Crystal record: RbMnF4 (P21/c)

The starting structure is Materials Project mp-553981.

VASP relaxed the atoms and the lattice in PBE+U, with PBE PAW potentials (F, Mn_pv, Rb_sv), a 520 eV cutoff, Gaussian smearing of 0.05 eV, U = 3.9 eV on Mn d and 4×3×3 k-points along the computed cell's own vectors. r2SCAN was run once at that geometry, with no U, from the same starting spins. The spins are collinear and spin–orbit coupling is left out, so no moment has an orbital part. An atom's moment is the part within a sphere round it, so the atoms' moments needn't add up to the cell's. In a test, such moments on V to Ni lay typically 0.2 to 0.4 μB from measured ordered moments. In a test, a search of spin orders like the one below ended with antiparallel spins for three in four known antiferromagnets, and with parallel ones for seven in eight ferromagnets.

Computing times, on virtual CPUs of a shared server
Method | k-points | Work | Runs | Total CPU time
PBE+U (VASP) | 4×3×3 | 1 cell of 24 atoms, relaxed | 4 | 2.2 h
r2SCAN (VASP) | 4×3×3 | 1 cell of 24 atoms, fixed geometry | 1 | 81 min
A total includes any relaxation, mostly from another method's geometry, and further runs for band edges, spin states, other properties or references, whose cells and meshes can differ.

The PBE+U formation energy is against the pure elements, each relaxed by the same method but with no U on Mn. It includes the fitted corrections of Wang et al. (2021) that the Materials Project uses: −0.462 eV for each F and −1.668 eV for each Mn. In a test on known compounds, such values lay typically 0.05 eV per atom from measured enthalpies, and over 0.18 in one case of ten. It doesn't show whether the crystal is stable against other compounds.

Property | Method and value
Net spin moment of the 24-atom cell | PBE+U gives 16.00 μB, r2SCAN gives 16.01 μB
Formation energy | PBE+U gives −2.963 eV/atom
Volume | PBE+U gives 16.33 Å³ per atom

In PBE+U the state given has parallel spins, and a gap at the computed k-points. Its spins started with sizes of 5 μB on Mn. The crystal was first relaxed from a start with parallel spins, and two other patterns of signs were then tried at that geometry. The first state is the one given. The nearest other had antiparallel spins that cancel, and lay 14 meV per atom of Mn above it. An order that wasn't tried may lie lower. The relaxation kept the symmetry of the atoms and their starting spins. Any distortions of under 0.02 Å were then averaged out.

The crystal is monoclinic, P21/c (No. 14), with a = 6.167 Å, b = 7.962 Å, c = 7.985 Å, β = 91.0°. These and the sites are of the conventional cell, and the computed one has 24 atoms.

Element | Site | Position | Spin moment in PBE+U (μB) | Spin moment in r2SCAN (μB)
F | 4e | 0.2836, 0.0656, 0.0466 | 0.00 | 0.02
F | 4e | 0.2844, 0.0499, 0.4468 | 0.00 | 0.02
F | 4e | 0.0969, 0.7705, 0.0027 | 0.02 | 0.04
F | 4e | 0.0807, 0.4855, 0.2322 | 0.02 | 0.04
Mn | 2a | 0, 0, 0 | 3.86 | 3.78
Mn | 2c | 0, 0, 1/2 | 3.86 | 3.78
Rb | 4e | 0.5109, 0.2971, 0.2542 | 0.00 | 0.00

The measured ordered moment of Mn is 2.97 μB at 2 K (Morón et al., 1993; it includes the orbital moment), while PBE+U gives 3.87 μB.